Relaxed structures: MnCo3

In MnCo3, every Mn atom was replaced by Ni, Mo, Ru or W. Each began in the structure of MnCo3, and the atoms and the lattice relaxed within its symmetry.

MnCo3 (P4/mmm), spin-polarized, relaxed in vdW-DF2 (VASP):
{"group": "P4/mmm", "cell": {"a": 2.941, "c": 11.22}, "sites": [["Co", "1c", 0.5, 0.5, 0], ["Co", "1d", 0.5, 0.5, 0.5], ["Co", "2g", 0, 0, 0.382], ["Co", "2h", 0.5, 0.5, 0.2578], ["Mn", "2g", 0, 0, 0.1278]]}

NiCo3 (P4/mmm), spin-polarized, unstable to distortion according to a learned potential, relaxed in PBEsol (Quantum ESPRESSO) (doubtful):
{"group": "P4/mmm", "cell": {"a": 2.877, "c": 10.217}, "sites": [["Co", "1c", 0.5, 0.5, 0], ["Co", "1d", 0.5, 0.5, 0.5], ["Co", "2g", 0, 0, 0.3716], ["Co", "2h", 0.5, 0.5, 0.2501], ["Ni", "2g", 0, 0, 0.1235]]}

NiCo3 (P4/mmm), spin-polarized, unstable to distortion according to a learned potential, relaxed in vdW-DF2 (VASP):
{"group": "P4/mmm", "cell": {"a": 2.995, "c": 10.546}, "sites": [["Co", "1c", 0.5, 0.5, 0], ["Co", "1d", 0.5, 0.5, 0.5], ["Co", "2g", 0, 0, 0.3716], ["Co", "2h", 0.5, 0.5, 0.2511], ["Ni", "2g", 0, 0, 0.1235]]}

NiCo3 (P4/mmm), spin-polarized, unstable to distortion according to a learned potential, relaxed in r2SCAN (VASP):
{"group": "P4/mmm", "cell": {"a": 2.877, "c": 10.525}, "sites": [["Co", "1c", 0.5, 0.5, 0], ["Co", "1d", 0.5, 0.5, 0.5], ["Co", "2g", 0, 0, 0.3688], ["Co", "2h", 0.5, 0.5, 0.2465], ["Ni", "2g", 0, 0, 0.1203]]}

MoCo3 (P4/mmm), spin-polarized, relaxed in PBEsol (Quantum ESPRESSO):
{"group": "P4/mmm", "cell": {"a": 2.58, "c": 13.872}, "sites": [["Co", "1c", 0.5, 0.5, 0], ["Co", "1d", 0.5, 0.5, 0.5], ["Co", "2g", 0, 0, 0.3833], ["Co", "2h", 0.5, 0.5, 0.2696], ["Mo", "2g", 0, 0, 0.1328]]}

MoCo3 (P4/mmm), spin-polarized, relaxed in vdW-DF2 (VASP):
{"group": "P4/mmm", "cell": {"a": 2.678, "c": 14.291}, "sites": [["Co", "1c", 0.5, 0.5, 0], ["Co", "1d", 0.5, 0.5, 0.5], ["Co", "2g", 0, 0, 0.3834], ["Co", "2h", 0.5, 0.5, 0.2697], ["Mo", "2g", 0, 0, 0.1328]]}

MoCo3 (P4/mmm), spin-polarized, relaxed in r2SCAN (VASP) (doubtful):
{"group": "P4/mmm", "cell": {"a": 2.595, "c": 14.222}, "sites": [["Co", "1c", 0.5, 0.5, 0], ["Co", "1d", 0.5, 0.5, 0.5], ["Co", "2g", 0, 0, 0.3837], ["Co", "2h", 0.5, 0.5, 0.2704], ["Mo", "2g", 0, 0, 0.1299]]}

WCo3 (P4/mmm), spin-polarized, relaxed in vdW-DF2 (VASP):
{"group": "P4/mmm", "cell": {"a": 2.705, "c": 14.109}, "sites": [["Co", "1c", 0.5, 0.5, 0], ["Co", "1d", 0.5, 0.5, 0.5], ["Co", "2g", 0, 0, 0.3841], ["Co", "2h", 0.5, 0.5, 0.2695], ["W", "2g", 0, 0, 0.1342]]}

RuCo3 (P4/mmm), held on the lattice of MnCo3, spin-polarized, relaxed in PBEsol (Quantum ESPRESSO) (doubtful):
{"group": "P4/mmm", "cell": {"a": 2.804, "c": 11.106}, "sites": [["Co", "1c", 0.5, 0.5, 0], ["Co", "1d", 0.5, 0.5, 0.5], ["Co", "2g", 0, 0, 0.3866], ["Co", "2h", 0.5, 0.5, 0.2722], ["Ru", "2g", 0, 0, 0.1349]]}

RuCo3 (P4/mmm), held on the lattice of MnCo3, spin-polarized, relaxed in vdW-DF2 (VASP):
{"group": "P4/mmm", "cell": {"a": 2.942, "c": 11.216}, "sites": [["Co", "1c", 0.5, 0.5, 0], ["Co", "1d", 0.5, 0.5, 0.5], ["Co", "2g", 0, 0, 0.3853], ["Co", "2h", 0.5, 0.5, 0.2708], ["Ru", "2g", 0, 0, 0.1342]]}

RuCo3 (P4/mmm), held on the lattice of MnCo3, spin-polarized, relaxed in r2SCAN (VASP) (doubtful):
{"group": "P4/mmm", "cell": {"a": 2.836, "c": 11.441}, "sites": [["Co", "1c", 0.5, 0.5, 0], ["Co", "1d", 0.5, 0.5, 0.5], ["Co", "2g", 0, 0, 0.3839], ["Co", "2h", 0.5, 0.5, 0.2675], ["Ru", "2g", 0, 0, 0.1351]]}
